Relaxed structures: Mg3Zn2O5

In Mg3Zn2O5, every Zn atom was replaced by Cd or Hg. Each began in the structure of Mg3Zn2O5, and the atoms and the lattice relaxed within its symmetry.

Mg3Zn2O5 (Immm), relaxed in r2SCAN (VASP):
{"group": "Immm", "cell": {"a": 2.995, "b": 4.225, "c": 14.95}, "sites": [["Mg", "2a", 0, 0, 0], ["Mg", "4i", 0, 0, 0.4006], ["O", "2d", 0, 0.5, 0], ["O", "4j", 0, 0.5, 0.1974], ["O", "4j", 0, 0.5, 0.4027], ["Zn", "4i", 0, 0, 0.1994]]}

Mg3Cd2O5 (Immm), relaxed in r2SCAN (VASP):
{"group": "Immm", "cell": {"a": 3.08, "b": 4.454, "c": 15.894}, "sites": [["Cd", "4i", 0, 0, 0.1974], ["Mg", "2a", 0, 0, 0], ["Mg", "4i", 0, 0, 0.4082], ["O", "2d", 0, 0.5, 0], ["O", "4j", 0, 0.5, 0.1848], ["O", "4j", 0, 0.5, 0.412]]}

Mg3Hg2O5 (Immm), relaxed in PBEsol (VASP) (doubtful: two programs disagree under PBEsol):
{"group": "Immm", "cell": {"a": 3.141, "b": 4.193, "c": 17.67}, "sites": [["Hg", "4i", 0, 0, 0.189], ["Mg", "2a", 0, 0, 0], ["Mg", "4i", 0, 0, 0.4163], ["O", "2d", 0, 0.5, 0], ["O", "4j", 0, 0.5, 0.1671], ["O", "4j", 0, 0.5, 0.4205]]}

Mg3Cd2O5 (Immm), held on the lattice of Mg3Zn2O5, relaxed in r2SCAN (VASP):
{"group": "Immm", "cell": {"a": 2.995, "b": 4.225, "c": 14.95}, "sites": [["Cd", "4i", 0, 0, 0.1993], ["Mg", "2a", 0, 0, 0], ["Mg", "4i", 0, 0, 0.4087], ["O", "2d", 0, 0.5, 0], ["O", "4j", 0, 0.5, 0.1828], ["O", "4j", 0, 0.5, 0.4119]]}

Mg3Cd2O5 (Immm), held on the lattice of Mg3Zn2O5, relaxed in PBEsol (VASP):
{"group": "Immm", "cell": {"a": 3.002, "b": 4.234, "c": 14.957}, "sites": [["Cd", "4i", 0, 0, 0.1994], ["Mg", "2a", 0, 0, 0], ["Mg", "4i", 0, 0, 0.4082], ["O", "2d", 0, 0.5, 0], ["O", "4j", 0, 0.5, 0.1833], ["O", "4j", 0, 0.5, 0.4116]]}
